Relaxed structures: NbVN2

In NbVN2, every Nb atom was replaced by Mo or Ta. Each began in the structure of NbVN2, and the atoms and the lattice relaxed within its symmetry.

NbVN2 (P-6m2), relaxed in PBEsol (our DFT code):
{"group": "P-6m2", "cell": {"a": 2.864, "c": 5.307}, "sites": [["N", "2i", "2/3", "1/3", 0.2353], ["Nb", "1d", "1/3", "2/3", 0.5], ["V", "1a", 0, 0, 0]]}

NbVN2 (P-6m2), relaxed in optB86b-vdW (VASP):
{"group": "P-6m2", "cell": {"a": 2.878, "c": 5.351}, "sites": [["N", "2i", "2/3", "1/3", 0.2357], ["Nb", "1d", "1/3", "2/3", 0.5], ["V", "1a", 0, 0, 0]]}

NbVN2 (P-6m2), relaxed in r2SCAN (our DFT code):
{"group": "P-6m2", "cell": {"a": 2.877, "c": 5.366}, "sites": [["N", "2i", "2/3", "1/3", 0.2353], ["Nb", "1d", "1/3", "2/3", 0.5], ["V", "1a", 0, 0, 0]]}

NbVN2 (P-6m2), relaxed in PBE (SIESTA):
{"group": "P-6m2", "cell": {"a": 2.9, "c": 5.386}, "sites": [["N", "2i", "2/3", "1/3", 0.2361], ["Nb", "1d", "1/3", "2/3", 0.5], ["V", "1a", 0, 0, 0]]}

MoVN2 (P-6m2), relaxed in optB86b-vdW (VASP):
{"group": "P-6m2", "cell": {"a": 2.844, "c": 5.295}, "sites": [["Mo", "1d", "1/3", "2/3", 0.5], ["N", "2i", "2/3", "1/3", 0.2429], ["V", "1a", 0, 0, 0]]}

MoVN2 (P-6m2), relaxed in r2SCAN (our DFT code):
{"group": "P-6m2", "cell": {"a": 2.839, "c": 5.306}, "sites": [["Mo", "1d", "1/3", "2/3", 0.5], ["N", "2i", "2/3", "1/3", 0.2433], ["V", "1a", 0, 0, 0]]}

MoVN2 (P-6m2), relaxed in PBE (SIESTA):
{"group": "P-6m2", "cell": {"a": 2.865, "c": 5.332}, "sites": [["Mo", "1d", "1/3", "2/3", 0.5], ["N", "2i", "2/3", "1/3", 0.2432], ["V", "1a", 0, 0, 0]]}

TaVN2 (P-6m2), relaxed in PBEsol (our DFT code):
{"group": "P-6m2", "cell": {"a": 2.864, "c": 5.323}, "sites": [["N", "2i", "2/3", "1/3", 0.2368], ["Ta", "1d", "1/3", "2/3", 0.5], ["V", "1a", 0, 0, 0]]}

TaVN2 (P-6m2), relaxed in optB86b-vdW (VASP):
{"group": "P-6m2", "cell": {"a": 2.879, "c": 5.375}, "sites": [["N", "2i", "2/3", "1/3", 0.2366], ["Ta", "1d", "1/3", "2/3", 0.5], ["V", "1a", 0, 0, 0]]}

TaVN2 (P-6m2), relaxed in r2SCAN (our DFT code):
{"group": "P-6m2", "cell": {"a": 2.874, "c": 5.378}, "sites": [["N", "2i", "2/3", "1/3", 0.2371], ["Ta", "1d", "1/3", "2/3", 0.5], ["V", "1a", 0, 0, 0]]}

TaVN2 (P-6m2), relaxed in PBE (SIESTA):
{"group": "P-6m2", "cell": {"a": 2.9, "c": 5.405}, "sites": [["N", "2i", "2/3", "1/3", 0.2378], ["Ta", "1d", "1/3", "2/3", 0.5], ["V", "1a", 0, 0, 0]]}

MoVN2 (P-6m2), held on the lattice of NbVN2, relaxed in PBEsol (our DFT code):
{"group": "P-6m2", "cell": {"a": 2.864, "c": 5.307}, "sites": [["Mo", "1d", "1/3", "2/3", 0.5], ["N", "2i", "2/3", "1/3", 0.2437], ["V", "1a", 0, 0, 0]]}

MoVN2 (P-6m2), held on the lattice of NbVN2, relaxed in optB86b-vdW (VASP):
{"group": "P-6m2", "cell": {"a": 2.878, "c": 5.351}, "sites": [["Mo", "1d", "1/3", "2/3", 0.5], ["N", "2i", "2/3", "1/3", 0.2438], ["V", "1a", 0, 0, 0]]}

MoVN2 (P-6m2), held on the lattice of NbVN2, relaxed in r2SCAN (our DFT code):
{"group": "P-6m2", "cell": {"a": 2.877, "c": 5.366}, "sites": [["Mo", "1d", "1/3", "2/3", 0.5], ["N", "2i", "2/3", "1/3", 0.2444], ["V", "1a", 0, 0, 0]]}

MoVN2 (P-6m2), held on the lattice of NbVN2, relaxed in PBE (SIESTA):
{"group": "P-6m2", "cell": {"a": 2.9, "c": 5.386}, "sites": [["Mo", "1d", "1/3", "2/3", 0.5], ["N", "2i", "2/3", "1/3", 0.2441], ["V", "1a", 0, 0, 0]]}
